Crystal record: TaWMo2P4 (Pmm2)

The starting structure is that of MoP (P-6m2), with 1/4 of the Mo replaced by W and 1/4 of the Mo replaced by Ta in one ordered arrangement.

Method
Structure relaxed by PBE in the program VASP. Relaxed separately: the machine-learned potential MACE-MPA-0.

Computing times, on virtual CPUs of a shared server
Method | k-points | One run
PBE (VASP) | 11×11×3 | not given
r2SCAN (Quantum ESPRESSO) | 11×11×3 | 7.5 min on 8 CPUs
MACE-MPA-0 | n/a | under 1 s on 1 CPU
One run is the wall time to compute the 8-atom cell from scratch, at fixed geometry with those k-points, plus any analysis of its bands, orbitals and charges, which differs between methods.

The density of states is a broadened average over interpolated bands, and can be 20% or more from the value at the Fermi level itself. The formation energy's elemental references include orthorhombic P.

Properties
Property | PBE | MACE-MPA-0
Formation energy (eV/atom) | −0.672 | −0.629
Volume per atom (Å³) | 14.91 | 14.46
Bulk modulus (GPa) | n/a | 243
Density of states at E_F (states/eV per atom) | 0.38 | n/a

It has no band gap in PBE, and the states at the Fermi level are mainly Mo d and W d.

Stability
At 0 K, MACE-MPA-0 finds no imaginary vibration in a supercell of 32 atoms.

Structure
The crystal is orthorhombic (Pmm2). Its primitive cell in POSCAR format:
TaWMo2P4
1.0
3.2244 0 0
0 3.2635 0
0 0 11.3358
P Mo Ta W
4 2 1 1
Direct
0.5 0.5 0.9177
0.5 0 0.6718
0.5 0.5 0.4129
0.5 0 0.1644
0 0 0.9994
0 0.5 0.7529
0 0 0.5008
0 0.5 0.2467